Tetragonal Ni2AgSb from first principles

Ni2AgSb was modelled from Pd2AgSn (P4/mmm) by replacing Sn by Sb, then replacing Pd by Ni.

We optimised the atoms and lattice with plane-wave r2SCAN in our DFT code, keeping the symmetry. For comparison we relaxed it with the hybrid HSE06 (our DFT code) and PBEsol (our DFT code).

Computing times, on virtual CPUs of a shared AMD EPYC server
Method | k-points | One run
r2SCAN (our DFT code) | 9×9×12 | 39 s on 1 CPU
PBEsol (our DFT code) | 9×9×12 | 23 s on 1 CPU
r2SCAN (our DFT code, second run) | 9×9×12 | 29 s on 1 CPU
MS0 (VASP) | 9×9×12 | not given
HSE06 (our DFT code) | 7×7×10 | 37 s on 4 CPUs
RPA@r2SCAN (VASP) | n/a | not given
PBEsol+DMFT (w2dynamics) | 16×12×12 | not given
One run is the wall time to compute the 4-atom cell from scratch, at fixed geometry with those k-points, plus any analysis of its bands, orbitals and charges, which differs between methods. The RPA's time for a cell covers about twenty starts of its program, on the primitive cell and several k-meshes, which count as one run. DMFT's k-points and times are for primitive cells, which can have fewer atoms, and one run covers its bands and all the iterations of its loop.

A machine-learned potential finds that this structure, once disturbed, distorts and gains at least 15 meV per atom. r2SCAN: This metal's shear constants change too much with the k-mesh or smearing to give. The properties listed below are for a state with no moment on Ni. HSE06 tends to make a metal's bands too wide and its moments too large, so a GGA is often nearer to measurement. The density of states is a broadened average over interpolated bands, and can be 20% or more from the value at the Fermi level itself.

data_Ni2AgSb
_symmetry_space_group_name_H-M 'P4/mmm'
_symmetry_Int_Tables_number 123
_cell_length_a 4.2
_cell_length_b 4.2
_cell_length_c 3.31
_cell_angle_alpha 90
_cell_angle_beta 90
_cell_angle_gamma 90
loop_
_atom_site_label
_atom_site_fract_x
_atom_site_fract_y
_atom_site_fract_z
Ni1 0 0.5 0.5
Ag1 0 0 0
Sb1 0.5 0.5 0

Formation energy (eV/atom): r2SCAN gives 0.116, HSE06 gives 0.005, PBEsol gives 0.033
Volume per atom (Å³): r2SCAN gives 14.60, HSE06 gives 14.55, PBEsol gives 14.33
Bulk modulus (GPa): r2SCAN gives 142, HSE06 gives 140, PBEsol gives 152
Density of states at E_F (states/eV per atom): r2SCAN gives 0.61, HSE06 gives 0.36, PBEsol gives 0.69
Shear modulus (GPa): HSE06 gives 38, PBEsol gives 36

It has no band gap in r2SCAN, and the states at the Fermi level are mainly Ni d. It has none in HSE06 either. Dynamical mean-field theory (PBEsol+DMFT in w2dynamics; U = 8.5 eV and J = 0.93 eV on Ni d; a static U of 2 eV on Sb p) describes the paramagnet at 600 K. Such results depend on U and J, and some true Mott insulators stay metals. The paramagnet is a Fermi liquid. It has a mass enhancement of 1.4 and no large unscreened d moment.

At 0 K, HSE06 finds no imaginary vibration at the zone centre, though the machine-learned potential PET-OMat-S finds it unstable, with imaginary vibration in a supercell of 64 atoms (down to 64i cm⁻¹). In r2SCAN it is unstable against its elements. The RPA's numerical error is about 5 meV per atom in a crystal with a clear gap and 15 in one without, or at times three times that, so it doesn't resolve smaller differences. Its formation energies count from magnetic elements whose own energies can be 0.1 to 0.2 eV per atom off. In RPA@r2SCAN (VASP), at the r2SCAN geometry, this crystal's formation energy from the elements is 0.049 eV/atom.